Relaxed structures: CdZn4SeTe4

One point defect at a time was put into CdZn4SeTe4: Zn vacancy (site 1 of 4); Te vacancy (site 2 of 4); Te vacancy (site 3 of 4). The perfect cell has 30 atoms. Its lattice was held, and the atoms relaxed.

CdZn4SeTe4 (Cm), relaxed in PBEsol (VASP):
{"group": "Cm", "cell": {"a": 7.427, "b": 4.288, "c": 17.756, "beta": 98.01}, "sites": [["Cd", "2a", 0.0975, 0, 0.2919], ["Se", "2a", 0.1482, 0.5, 0.9443], ["Te", "2a", 0.0444, 0, 0.1337], ["Te", "2a", 0.2524, 0, 0.757], ["Te", "2a", 0.3525, 0.5, 0.5581], ["Te", "2a", 0.4535, 0, 0.3596], ["Zn", "2a", 0.0025, 0.5, 0.5083], ["Zn", "2a", 0.1943, 0.5, 0.0834], ["Zn", "2a", 0.3023, 0, 0.9065], ["Zn", "2a", 0.4024, 0.5, 0.7071]]}

A neutral Zn vacancy (site 1 of 4) in CdZn4SeTe4 (Cm), 30-atom cell, relaxed in PBEsol (VASP):
29
Lattice="-6.4318 -3.7134 0 -6.4318 3.7134 0 2.1439 -1.2378 -17.5823" pbc="T T T"
Zn -6.435 -3.709 -16.029
Zn -8.581 0 -16.029
Te -6.286 -1.148 -15.316
Te -2.296 -1.15 -15.321
Te -4.293 2.304 -15.316
Cd -6.459 -1.252 -12.58
Cd -2.12 -1.251 -12.583
Cd -10.721 -1.207 -12.58
Te -4.289 -2.455 -11.297
Te -6.417 1.229 -11.295
Te -2.163 1.228 -11.297
Zn -8.575 -2.472 -8.671
Zn -4.29 -2.478 -8.671
Zn -6.438 1.242 -8.669
Te -6.434 -3.711 -7.768
Te -8.579 0.001 -7.768
Te -4.29 0.001 -7.775
Zn -8.573 0 -5.115
Zn -4.288 0 -5.119
Zn 0.002 -0.003 -5.115
Te -6.429 -1.237 -4.24
Te -2.141 -1.239 -4.238
Te -4.287 2.473 -4.24
Zn -2.079 -1.275 -1.552
Zn -6.426 -1.171 -1.553
Zn -4.343 2.438 -1.553
Se -8.57 -2.478 -0.943
Se -4.283 -2.479 -0.943
Se -6.426 1.234 -0.856

A neutral Te vacancy (site 2 of 4) in CdZn4SeTe4 (Cm), 30-atom cell, relaxed in PBEsol (VASP):
29
Lattice="-6.4318 -3.7134 0 -6.4318 3.7134 0 2.1439 -1.2378 -17.5823" pbc="T T T"
Zn -8.562 0.007 -16.039
Zn -4.299 0.007 -16.037
Zn 0.001 -0.016 -16.039
Te -6.431 -1.224 -15.129
Te -2.13 -1.246 -15.127
Te -4.299 2.468 -15.129
Cd -1.544 -1.584 -12.288
Cd -6.433 -0.548 -12.291
Cd -4.885 2.132 -12.291
Te -4.288 -2.474 -11.515
Te -2.145 1.237 -11.515
Zn -4.29 -2.474 -8.928
Zn -2.146 1.239 -8.928
Zn -6.432 1.238 -8.242
Te -6.434 -3.648 -7.871
Te -8.634 -0.031 -7.871
Te -4.232 -0.032 -7.868
Zn -6.433 -3.699 -5.199
Zn -8.589 -0.006 -5.199
Zn -4.272 -0.009 -5.195
Te -6.432 -1.23 -4.304
Te -2.134 -1.244 -4.293
Te -4.295 2.472 -4.304
Zn -6.432 -1.236 -1.626
Zn -2.143 -1.238 -1.611
Zn -4.289 2.475 -1.626
Se -8.576 -2.466 -0.943
Se -4.296 -2.48 -0.943
Se -6.425 1.234 -0.938

A neutral Te vacancy (site 3 of 4) in CdZn4SeTe4 (Cm), 30-atom cell, relaxed in PBEsol (VASP):
29
Lattice="-6.4318 -3.7134 0 -6.4318 3.7134 0 2.1439 -1.2378 -17.5823" pbc="T T T"
Zn -6.387 -3.705 -16.123
Zn -8.561 -0.043 -16.123
Zn -4.296 0.005 -16.108
Te -2.139 -1.241 -15.262
Te -6.43 -1.258 -15.131
Te -10.701 -1.229 -15.131
Cd -2.376 -1.104 -12.478
Cd -6.546 -1.314 -12.271
Cd -10.711 -1.101 -12.271
Te -6.571 1.318 -11.384
Te -4.349 -2.333 -10.953
Te -2.298 1.219 -10.953
Zn -7.029 1.582 -8.873
Zn -4.039 -1.737 -8.22
Zn -2.659 0.653 -8.22
Te -6.464 -3.536 -7.787
Te -8.745 -0.061 -7.787
Zn -4.006 -0.163 -5.753
Zn -8.396 -0.078 -5.191
Zn 0.157 -0.116 -5.191
Te -6.165 -1.281 -4.458
Te -4.117 2.266 -4.458
Te -2.03 -1.304 -4.356
Zn -6.288 -1.255 -1.771
Zn -4.202 2.36 -1.771
Zn -2.102 -1.262 -1.706
Se -4.211 -2.557 -1.018
Se -8.467 -2.502 -1.018
Se -6.381 1.208 -1.007
